Crystal record: CaHgI2 (R-3m)

The starting structure is a calculated one from the Alexandria database (agm001967114).

We optimised the atoms and lattice with plane-wave r2SCAN in our DFT code, keeping the symmetry. We then ran the hybrid HSE06 (our DFT code) on the result. For comparison we relaxed it with PBEsol (our DFT code).

Computing times, on virtual CPUs of a shared AMD EPYC server
Method | k-points | One run
r2SCAN (our DFT code) | 7×7×7 | 36 s on 1 CPU
PBEsol (our DFT code) | 7×7×7 | 31 s on 1 CPU
mBJ (VASP) | 7×7×7 | not given
TASK (VASP) | 7×7×7 | not given
r2SCAN0 (VASP) | 4×4×4 | not given
HSE06 (our DFT code) | 4×4×4 | 49 s on 1 CPU
One run is the wall time to compute the 4-atom cell from scratch, at fixed geometry with those k-points, plus any analysis of its bands, orbitals and charges, which differs between methods.

Spin-orbit coupling is left out of the properties listed below, though the crystal holds Hg and I. The formation energy's elemental references include the I2 molecule.

Property | r2SCAN | HSE06 | PBEsol
Band gap (eV) | 3.65 | 4.06 | 2.96
Formation energy (eV/atom) | −1.448 | n/a | −1.281
Volume per atom (Å³) | 43.40 | n/a | 40.04
Bulk modulus (GPa) | n/a | n/a | 8
Harmonic-mean electron mass (m_e) | 0.915 | n/a | 0.853
Harmonic-mean hole mass (m_e) | n/a | n/a | 0.53

In r2SCAN the conduction edge is mainly Ca d. mBJ in the program VASP disagrees on the harmonic-mean hole mass, giving 2.92 m_e. The machine-learned potential PET-OMat-S disagrees on the volume per atom, giving 48.64 Å³.

At 0 K, r2SCAN finds a vibration that is very soft or unstable, though local-orbital rev-vdW-DF2 in the program CP2K finds no imaginary vibration at the zone centre.

data_CaHgI2
_symmetry_space_group_name_H-M 'R-3m'
_symmetry_Int_Tables_number 166
_cell_length_a 4.473
_cell_length_b 4.473
_cell_length_c 30.052
_cell_angle_alpha 90
_cell_angle_beta 90
_cell_angle_gamma 120
loop_
_atom_site_label
_atom_site_fract_x
_atom_site_fract_y
_atom_site_fract_z
Ca1 0 0 0
I1 0 0 0.274
Hg1 0 0 0.5

Ca has 6 I at 3.14 Å.